Relaxed structures: Ga5AlN6

One point defect at a time was put into Ga5AlN6: N vacancy (site 6 of 6); Al-on-Ga antisite (site 3 of 5). The perfect cell has 24 atoms. Its lattice was held, and the atoms relaxed.

Ga5AlN6 (Cm), relaxed in PBEsol (VASP):
{"group": "Cm", "cell": {"a": 16.463, "b": 3.17, "c": 5.155, "beta": 90.03}, "sites": [["Al", "2a", 0.0558, 0.5, 0.0026], ["Ga", "2a", 0.1104, 0, 0.5009], ["Ga", "2a", 0.2212, 0, 0.0005], ["Ga", "2a", 0.2778, 0.5, 0.5003], ["Ga", "2a", 0.3898, 0.5, 0.0012], ["Ga", "2a", 0.4451, 0, 0.5009], ["N", "2a", 0.0558, 0.5, 0.6334], ["N", "2a", 0.1084, 0, 0.12], ["N", "2a", 0.2219, 0, 0.6225], ["N", "2a", 0.2778, 0.5, 0.1226], ["N", "2a", 0.389, 0.5, 0.623], ["N", "2a", 0.4471, 0, 0.1222]]}

A neutral N vacancy (site 6 of 6) in Ga5AlN6 (Cm), 24-atom cell, spin-polarized, relaxed in PBEsol (VASP):
23
Lattice="0.0013 -3.1698 5.1553 -0.0013 -3.1698 -5.1553 8.2316 1.5849 0.002" pbc="T T T"
N 6.436 -1.585 -4.522
Ga 3.713 -3.116 -2.555
Ga 0.899 -1.592 -2.575
Ga 6.326 -1.593 -2.546
N 1.849 -3.16 -1.943
N 7.305 -3.167 -1.889
N 7.293 -0.01 -1.888
Ga 4.593 -4.753 -0.005
Ga 1.816 -3.168 0.009
Al 7.308 -3.172 0.017
Ga 4.583 -1.582 -0.036
Ga 1.814 0 0.005
Al 7.307 0.002 0.019
N 0.867 -4.754 0.627
N 3.666 -3.17 0.63
N 0.868 -1.583 0.629
N 6.441 -1.585 0.607
N 3.665 0.005 0.629
Ga 3.703 -3.22 2.604
Ga 0.918 -1.578 2.579
Ga 6.411 -1.586 2.579
N 1.836 -3.177 3.209
N 4.584 -1.586 3.207

A neutral Al-on-Ga antisite (site 3 of 5) in Ga5AlN6 (Cm), 24-atom cell, relaxed in PBEsol (VASP):
24
Lattice="0.0013 -3.1698 5.1553 -0.0013 -3.1698 -5.1553 8.2316 1.5849 0.002" pbc="T T T"
N 6.442 -1.587 -4.538
Ga 3.655 -3.17 -2.586
Ga 0.908 -1.581 -2.573
Ga 6.414 -1.585 -2.572
N 1.826 -3.17 -1.943
N 7.315 -3.17 -1.891
N 4.577 -1.588 -1.947
N 7.315 0 -1.892
Ga 4.582 -4.757 0.005
Ga 1.814 -3.169 0.006
Al 7.321 -3.172 0.015
Ga 4.585 -1.583 0.005
Al 1.814 0 0.013
Al 7.323 0.003 0.015
N 0.893 -4.785 0.618
N 3.655 -3.169 0.641
N 0.894 -1.554 0.619
N 6.451 -1.583 0.617
N 3.618 0 0.615
Ga 3.651 -3.17 2.59
Ga 0.909 -1.588 2.582
Ga 6.415 -1.585 2.583
N 4.578 -1.582 3.207
N 1.823 -3.17 3.258
